Relaxed structures: MgInGa4S8

A uniaxial stress strained MgInGa4S8 along [111]. Positive strain is tensile. Indices refer to the conventional cell of the ordered crystal (F-43m). The atoms and the rest of the lattice relaxed, so that the only stress is the imposed one.

MgInGa4S8 (F-43m), -1% uniaxial strain along [111], relaxed in r2SCAN:
{"group": "R3m", "cell": {"a": 7.373, "c": 17.829}, "sites": [["Ga", "3a", 0, 0, 0.6285], ["Ga", "9b", 0.1714, 0.3427, 0.4572], ["In", "3a", 0, 0, 0.2484], ["Mg", "3a", 0, 0, 0.0012], ["S", "3a", 0, 0, 0.3868], ["S", "3a", 0, 0, 0.8655], ["S", "9b", 0.0267, 0.5133, 0.3784], ["S", "9b", 0.1834, 0.3668, 0.2042]]}

MgInGa4S8 (F-43m), -1% uniaxial strain along [111], relaxed in PBEsol:
{"group": "R3m", "cell": {"a": 7.344, "c": 17.754}, "sites": [["Ga", "3a", 0, 0, 0.6285], ["Ga", "9b", 0.1713, 0.3426, 0.4572], ["In", "3a", 0, 0, 0.2484], ["Mg", "3a", 0, 0, 0.0013], ["S", "3a", 0, 0, 0.3873], ["S", "3a", 0, 0, 0.8653], ["S", "9b", 0.0273, 0.5136, 0.3785], ["S", "9b", 0.1839, 0.3678, 0.204]]}

MgInGa4S8 (F-43m), -1% uniaxial strain along [111], relaxed in HSE06:
{"group": "R3m", "cell": {"a": 7.367, "c": 17.811}, "sites": [["Ga", "3a", 0, 0, 0.3715], ["Ga", "9b", 0.0092, 0.5046, 0.8761], ["In", "3a", 0, 0, 0.7517], ["Mg", "3a", 0, 0, 0.9987], ["S", "3a", 0, 0, 0.1348], ["S", "3a", 0, 0, 0.613], ["S", "9b", 0.0338, 0.5169, 0.1292], ["S", "9b", 0.1804, 0.3607, 0.9548]]}

MgInGa4S8 (F-43m), -2% uniaxial strain along [111], relaxed in r2SCAN:
{"group": "R3m", "cell": {"a": 7.395, "c": 17.649}, "sites": [["Ga", "3a", 0, 0, 0.6286], ["Ga", "9b", 0.1713, 0.3426, 0.4572], ["In", "3a", 0, 0, 0.2466], ["Mg", "3a", 0, 0, 0.0026], ["S", "3a", 0, 0, 0.3863], ["S", "3a", 0, 0, 0.866], ["S", "9b", 0.0268, 0.5134, 0.3786], ["S", "9b", 0.1836, 0.3673, 0.2042]]}

MgInGa4S8 (F-43m), -2% uniaxial strain along [111], relaxed in PBEsol:
{"group": "R3m", "cell": {"a": 7.367, "c": 17.575}, "sites": [["Ga", "3a", 0, 0, 0.6285], ["Ga", "9b", 0.1713, 0.3425, 0.4573], ["In", "3a", 0, 0, 0.2466], ["Mg", "3a", 0, 0, 0.0027], ["S", "3a", 0, 0, 0.3867], ["S", "3a", 0, 0, 0.8658], ["S", "9b", 0.0274, 0.5137, 0.3786], ["S", "9b", 0.1842, 0.3683, 0.204]]}

MgInGa4S8 (F-43m), -2% uniaxial strain along [111], relaxed in HSE06:
{"group": "R3m", "cell": {"a": 7.39, "c": 17.632}, "sites": [["Ga", "3a", 0, 0, 0.3714], ["Ga", "9b", 0.0091, 0.5045, 0.8761], ["In", "3a", 0, 0, 0.7536], ["Mg", "3a", 0, 0, 0.9973], ["S", "3a", 0, 0, 0.1343], ["S", "3a", 0, 0, 0.6137], ["S", "9b", 0.0343, 0.5172, 0.1293], ["S", "9b", 0.1804, 0.3608, 0.9546]]}

MgInGa4S8 (F-43m), -3% uniaxial strain along [111], relaxed in r2SCAN:
{"group": "R3m", "cell": {"a": 7.418, "c": 17.469}, "sites": [["Ga", "3a", 0, 0, 0.6287], ["Ga", "9b", 0.1712, 0.3424, 0.4573], ["In", "3a", 0, 0, 0.2446], ["Mg", "3a", 0, 0, 0.0039], ["S", "3a", 0, 0, 0.3856], ["S", "3a", 0, 0, 0.8664], ["S", "9b", 0.0269, 0.5134, 0.3788], ["S", "9b", 0.184, 0.368, 0.2042]]}

MgInGa4S8 (F-43m), -3% uniaxial strain along [111], relaxed in PBEsol:
{"group": "R3m", "cell": {"a": 7.391, "c": 17.396}, "sites": [["Ga", "3a", 0, 0, 0.6286], ["Ga", "9b", 0.1712, 0.3423, 0.4573], ["In", "3a", 0, 0, 0.2446], ["Mg", "3a", 0, 0, 0.0042], ["S", "3a", 0, 0, 0.386], ["S", "3a", 0, 0, 0.8662], ["S", "9b", 0.0275, 0.5138, 0.3787], ["S", "9b", 0.1845, 0.369, 0.2041]]}

MgInGa4S8 (F-43m), -3% uniaxial strain along [111], relaxed in HSE06:
{"group": "R3m", "cell": {"a": 7.414, "c": 17.452}, "sites": [["Ga", "3a", 0, 0, 0.6287], ["Ga", "9b", 0.1711, 0.3422, 0.4573], ["In", "3a", 0, 0, 0.2442], ["Mg", "3a", 0, 0, 0.0042], ["S", "3a", 0, 0, 0.3855], ["S", "3a", 0, 0, 0.8662], ["S", "9b", 0.0275, 0.5138, 0.379], ["S", "9b", 0.1842, 0.3684, 0.2041]]}

MgInGa4S8 (F-43m), -3% uniaxial strain along [111], other dimensions held, relaxed in r2SCAN:
{"group": "R3m", "cell": {"a": 7.352, "c": 17.469}, "sites": [["Ga", "3a", 0, 0, 0.6287], ["Ga", "9b", 0.1712, 0.3424, 0.4573], ["In", "3a", 0, 0, 0.2457], ["Mg", "3a", 0, 0, 0.0031], ["S", "3a", 0, 0, 0.3858], ["S", "3a", 0, 0, 0.8664], ["S", "9b", 0.026, 0.513, 0.3786], ["S", "9b", 0.1838, 0.3675, 0.2043]]}

MgInGa4S8 (F-43m), -3% uniaxial strain along [111], other dimensions held, relaxed in PBEsol:
{"group": "R3m", "cell": {"a": 7.321, "c": 17.396}, "sites": [["Ga", "3a", 0, 0, 0.6287], ["Ga", "9b", 0.1712, 0.3423, 0.4573], ["In", "3a", 0, 0, 0.2458], ["Mg", "3a", 0, 0, 0.0032], ["S", "3a", 0, 0, 0.3863], ["S", "3a", 0, 0, 0.8662], ["S", "9b", 0.0266, 0.5133, 0.3785], ["S", "9b", 0.1842, 0.3685, 0.2041]]}

MgInGa4S8 (F-43m), -3% uniaxial strain along [111], other dimensions held, relaxed in HSE06:
{"group": "R3m", "cell": {"a": 7.345, "c": 17.452}, "sites": [["Ga", "3a", 0, 0, 0.6287], ["Ga", "9b", 0.1711, 0.3422, 0.4573], ["In", "3a", 0, 0, 0.2454], ["Mg", "3a", 0, 0, 0.0032], ["S", "3a", 0, 0, 0.3859], ["S", "3a", 0, 0, 0.8661], ["S", "9b", 0.0266, 0.5133, 0.3788], ["S", "9b", 0.1839, 0.3679, 0.2042]]}
